C2Cl4N3Bi (Cmcm)

C2Cl4N3Bi was derived from C2Cl4N3P (Cmcm) by replacing P by Bi.

Our DFT code relaxed the cell in r2SCAN+D3(BJ), with our DFT code's soft PAW datasets, plane waves to 500 eV, Gaussian smearing of 0.1 eV. That geometry also served for HLE17 (VASP). A copy was also relaxed with rVV10 (our DFT code).

Computing times, on virtual CPUs of a shared AMD EPYC server
Method | k-points | One run
r2SCAN+D3(BJ) (our DFT code) | 5×5×4 | 2.1 min on 1 CPU
r2SCAN+D3(BJ) (VASP) | 5×5×4 | not given
rVV10 (our DFT code) | 5×5×4 | 66 s on 1 CPU
r2SCAN (our DFT code) | 5×5×4 | 84 s on 1 CPU
HLE17 (VASP) | 5×5×4 | not given
HSE06+D3(BJ) (VASP) | 3×3×2 | not given
One run is the wall time to compute the 20-atom cell from scratch, at fixed geometry with those k-points, plus any analysis of its bands, orbitals and charges, which differs between methods.

An atom moved by 1.0 Å as the cell relaxed, so its bonds may not be those that it was built with. The cell's proportions changed by 23% as it relaxed. A machine-learned potential finds that this structure, once disturbed, distorts and gains at least 17 meV per atom. The formation energy's elemental references include diamond-cubic C. HLE17 is the meta-GGA TPSS with its exchange raised by a quarter and its correlation halved, for band gaps. The density of states is a broadened average over interpolated bands, and can be 20% or more from the value at the Fermi level itself.

The crystal is orthorhombic, Cmcm (No. 63), with a = 7.781 Å, b = 13.497 Å, c = 7.761 Å. Its sites are C 8f (0, 0.1867, 0.595); N 4c (0, 0.2269, 3/4), 8f (0, 0.0961, 0.545); Bi 4c (0, 0.0239, 1/4); Cl 8f (0, 0.2803, 0.060), 8g (0.317, 0.0466, 1/4).

At 0 K, rVV10 finds it unstable, with imaginary vibration at the zone centre (down to 110i cm⁻¹). In r2SCAN+D3(BJ) it is unstable against its elements.

Property | r2SCAN+D3(BJ) | rVV10 | HLE17
Formation energy (eV/atom) | 0.028 | 0.006 | n/a
Volume per atom (Å³) | 20.38 | 20.46 | n/a
Density of states within 0.4 eV of E_F (states/eV per atom) | 0.47 | 0.55 | 0.54

It has no band gap in r2SCAN+D3(BJ), and the states at the Fermi level are mainly N p and Cl p.